Relaxed structures: BaLaNiBiO6

One point defect at a time was put into BaLaNiBiO6: O vacancy (site 2 of 4); O vacancy (site 3 of 4). The perfect cell has 30 atoms. Its lattice was held, and the atoms relaxed.

A neutral O vacancy (site 2 of 4) in BaLaNiBiO6 (Cm), 30-atom cell, relaxed in r2SCAN:
29
Lattice="-3.3062 0 4.7988 6.5924 0 4.8292 -4.9493 8.6284 -0.0152" pbc="T T T"
Bi -3.361 5.822 1.153
O -1.383 5.763 2.319
La -1.713 3.151 2.507
La 3.326 0 2.627
O 1.069 1.227 2.576
O -3.88 7.402 2.56
O -4.016 4.272 2.666
O 0.933 4.357 2.681
Ni -0.085 0 3.369
Ni -0.012 5.752 3.634
O -1.096 1.43 4.14
O -6.045 7.199 4.125
O 4.007 1.406 4.467
O -0.942 7.222 4.452
O -1.024 4.431 4.551
Ba 6.579 0 4.828
Ba 1.614 2.756 4.82
Ba -3.335 5.872 4.805
O -3.751 2.892 5.19
O 1.198 5.736 5.205
O 1.502 0 5.5
Bi -1.717 2.807 5.967
Bi 3.439 0 6.202
O 0.26 2.865 7.133
La -0.07 5.477 7.321
O 2.805 1.686 7.496
O -2.144 6.943 7.481
Ni 1.631 2.877 8.448
O 0.62 4.197 9.366

A neutral O vacancy (site 2 of 4) in BaLaNiBiO6 (Cm), 30-atom cell, relaxed in PBEsol:
29
Lattice="-3.2858 0 4.7854 6.5523 0 4.8161 -4.919 8.5779 -0.0154" pbc="T T T"
Bi -3.339 5.796 1.144
O -1.378 5.733 2.304
La -1.702 3.151 2.502
La 3.307 0 2.617
O 1.072 1.211 2.591
O -3.847 7.367 2.576
O -3.984 4.258 2.667
O 0.935 4.32 2.682
Ni -0.088 0 3.358
Ni -0.006 5.716 3.625
O -1.093 1.421 4.112
O -6.012 7.157 4.097
O 3.982 1.387 4.443
O -0.937 7.19 4.428
O -1.033 4.4 4.538
Ba 1.608 2.735 4.805
Ba -3.311 5.843 4.79
O -3.749 2.874 5.189
O 1.17 5.704 5.205
O 1.473 0 5.493
Bi -1.706 2.782 5.945
Bi 3.429 0 6.181
O 0.255 2.845 7.105
La -0.069 5.427 7.303
O 2.813 1.688 7.481
O -2.106 6.89 7.466
Ni 1.628 2.862 8.426
O 0.6 4.178 9.338
Ba 3.251 0 9.58

A neutral O vacancy (site 3 of 4) in BaLaNiBiO6 (Cm), 30-atom cell, spin-polarized, relaxed in PBEsol (doubtful):
29
Lattice="-3.2858 0 4.7854 6.5523 0 4.8161 -4.919 8.5779 -0.0154" pbc="T T T"
Bi -3.433 5.932 1.275
O -6.067 8.115 2.114
O -1.443 5.693 2.325
O 1.319 0.708 2.391
La -1.79 3.217 2.467
O 0.9 4.325 2.678
O -4.052 4.361 2.762
Ni -0.052 5.706 3.634
Ni -4.928 8.517 3.553
O -0.984 1.607 4.121
O -5.808 7.058 4.333
O -0.974 7.192 4.382
O 4.019 1.45 4.476
O -1.067 4.388 4.605
Ba 1.592 2.833 4.803
O 3.783 4.38 4.839
Ba -3.327 5.77 4.92
O 1.212 0.024 5.089
O 1.158 5.688 5.118
O -3.749 2.898 5.198
Bi -1.691 2.75 5.977
Bi -1.5 8.576 6.007
O 0.23 2.949 7.161
La 0.286 0.123 7.323
La -0.106 5.547 7.348
O 2.69 1.64 7.351
O -2.263 6.942 7.387
Ni 1.618 2.92 8.481
Ba 3.329 0.043 9.468
